Relaxed structures: PbCl2F

In PbCl2F, every Pb atom was replaced by Ge or Sn. Each began in the structure of PbCl2F, and the atoms and the lattice relaxed within its symmetry.

PbCl2F (I4/mmm), unstable to distortion according to a learned potential, relaxed in PBEsol (ABINIT):
{"group": "I4/mmm", "cell": {"a": 7.552, "c": 8.983}, "sites": [["Cl", "8h", 0.2365, 0.2365, 0], ["F", "4e", 0, 0, 0.2402], ["Pb", "2a", 0, 0, 0], ["Pb", "2b", 0, 0, 0.5]]}

PbCl2F (I4/mmm), unstable to distortion according to a learned potential, relaxed in MS-PBEl (VASP):
{"group": "I4/mmm", "cell": {"a": 7.678, "c": 9.083}, "sites": [["Cl", "8h", 0.234, 0.234, 0], ["F", "4e", 0, 0, 0.2391], ["Pb", "2a", 0, 0, 0], ["Pb", "2b", 0, 0, 0.5]]}

PbCl2F (I4/mmm), unstable to distortion according to a learned potential, relaxed in AM05 (SIESTA):
{"group": "I4/mmm", "cell": {"a": 7.654, "c": 9.073}, "sites": [["Cl", "8h", 0.237, 0.237, 0], ["F", "4e", 0, 0, 0.2406], ["Pb", "2a", 0, 0, 0], ["Pb", "2b", 0, 0, 0.5]]}

GeCl2F (I4/mmm), unstable to distortion according to a learned potential, relaxed in HSE06 (VASP):
{"group": "I4/mmm", "cell": {"a": 6.968, "c": 8.035}, "sites": [["Cl", "8h", 0.2312, 0.2312, 0], ["F", "4e", 0, 0, 0.2304], ["Ge", "2a", 0, 0, 0], ["Ge", "2b", 0, 0, 0.5]]}

GeCl2F (I4/mmm), unstable to distortion according to a learned potential, relaxed in PBEsol (ABINIT):
{"group": "I4/mmm", "cell": {"a": 6.905, "c": 8.025}, "sites": [["Cl", "8h", 0.235, 0.235, 0], ["F", "4e", 0, 0, 0.2335], ["Ge", "2a", 0, 0, 0], ["Ge", "2b", 0, 0, 0.5]]}

GeCl2F (I4/mmm), unstable to distortion according to a learned potential, relaxed in r2SCAN (VASP):
{"group": "I4/mmm", "cell": {"a": 6.933, "c": 7.996}, "sites": [["Cl", "8h", 0.2333, 0.2333, 0], ["F", "4e", 0, 0, 0.2322], ["Ge", "2a", 0, 0, 0], ["Ge", "2b", 0, 0, 0.5]]}

GeCl2F (I4/mmm), unstable to distortion according to a learned potential, relaxed in MS-PBEl (VASP):
{"group": "I4/mmm", "cell": {"a": 7.009, "c": 8.105}, "sites": [["Cl", "8h", 0.2327, 0.2327, 0], ["F", "4e", 0, 0, 0.2314], ["Ge", "2a", 0, 0, 0], ["Ge", "2b", 0, 0, 0.5]]}

GeCl2F (I4/mmm), unstable to distortion according to a learned potential, relaxed in AM05 (SIESTA):
{"group": "I4/mmm", "cell": {"a": 6.982, "c": 8.147}, "sites": [["Cl", "8h", 0.2352, 0.2352, 0], ["F", "4e", 0, 0, 0.2337], ["Ge", "2a", 0, 0, 0], ["Ge", "2b", 0, 0, 0.5]]}

SnCl2F (I4/mmm), unstable to distortion according to a learned potential, relaxed in HSE06 (VASP):
{"group": "I4/mmm", "cell": {"a": 7.438, "c": 8.66}, "sites": [["Cl", "8h", 0.2302, 0.2302, 0], ["F", "4e", 0, 0, 0.2339], ["Sn", "2a", 0, 0, 0], ["Sn", "2b", 0, 0, 0.5]]}

SnCl2F (I4/mmm), unstable to distortion according to a learned potential, relaxed in PBEsol (ABINIT):
{"group": "I4/mmm", "cell": {"a": 7.361, "c": 8.626}, "sites": [["Cl", "8h", 0.2341, 0.2341, 0], ["F", "4e", 0, 0, 0.2357], ["Sn", "2a", 0, 0, 0], ["Sn", "2b", 0, 0, 0.5]]}

SnCl2F (I4/mmm), unstable to distortion according to a learned potential, relaxed in r2SCAN (VASP):
{"group": "I4/mmm", "cell": {"a": 7.409, "c": 8.632}, "sites": [["Cl", "8h", 0.2321, 0.2321, 0], ["F", "4e", 0, 0, 0.2348], ["Sn", "2a", 0, 0, 0], ["Sn", "2b", 0, 0, 0.5]]}

SnCl2F (I4/mmm), unstable to distortion according to a learned potential, relaxed in MS-PBEl (VASP):
{"group": "I4/mmm", "cell": {"a": 7.482, "c": 8.72}, "sites": [["Cl", "8h", 0.231, 0.231, 0], ["F", "4e", 0, 0, 0.2347], ["Sn", "2a", 0, 0, 0], ["Sn", "2b", 0, 0, 0.5]]}

SnCl2F (I4/mmm), unstable to distortion according to a learned potential, relaxed in AM05 (SIESTA):
{"group": "I4/mmm", "cell": {"a": 7.445, "c": 8.739}, "sites": [["Cl", "8h", 0.2341, 0.2341, 0], ["F", "4e", 0, 0, 0.2363], ["Sn", "2a", 0, 0, 0], ["Sn", "2b", 0, 0, 0.5]]}

SnCl2F (I4/mmm), held on the lattice of PbCl2F, relaxed in HSE06 (VASP):
{"group": "I4/mmm", "cell": {"a": 7.611, "c": 8.991}, "sites": [["Cl", "8h", 0.2268, 0.2268, 0], ["F", "4e", 0, 0, 0.2286], ["Sn", "2a", 0, 0, 0], ["Sn", "2b", 0, 0, 0.5]]}

SnCl2F (I4/mmm), held on the lattice of PbCl2F, relaxed in PBEsol (ABINIT):
{"group": "I4/mmm", "cell": {"a": 7.551, "c": 8.983}, "sites": [["Cl", "8h", 0.2308, 0.2308, 0], ["F", "4e", 0, 0, 0.2293], ["Sn", "2a", 0, 0, 0], ["Sn", "2b", 0, 0, 0.5]]}

SnCl2F (I4/mmm), held on the lattice of PbCl2F, relaxed in r2SCAN (VASP):
{"group": "I4/mmm", "cell": {"a": 7.596, "c": 8.986}, "sites": [["Cl", "8h", 0.2283, 0.2283, 0], ["F", "4e", 0, 0, 0.2292], ["Sn", "2a", 0, 0, 0], ["Sn", "2b", 0, 0, 0.5]]}

SnCl2F (I4/mmm), held on the lattice of PbCl2F, relaxed in MS-PBEl (VASP):
{"group": "I4/mmm", "cell": {"a": 7.677, "c": 9.083}, "sites": [["Cl", "8h", 0.2272, 0.2272, 0], ["F", "4e", 0, 0, 0.2287], ["Sn", "2a", 0, 0, 0], ["Sn", "2b", 0, 0, 0.5]]}

SnCl2F (I4/mmm), held on the lattice of PbCl2F, relaxed in AM05 (SIESTA):
{"group": "I4/mmm", "cell": {"a": 7.655, "c": 9.074}, "sites": [["Cl", "8h", 0.2302, 0.2302, 0], ["F", "4e", 0, 0, 0.2314], ["Sn", "2a", 0, 0, 0], ["Sn", "2b", 0, 0, 0.5]]}
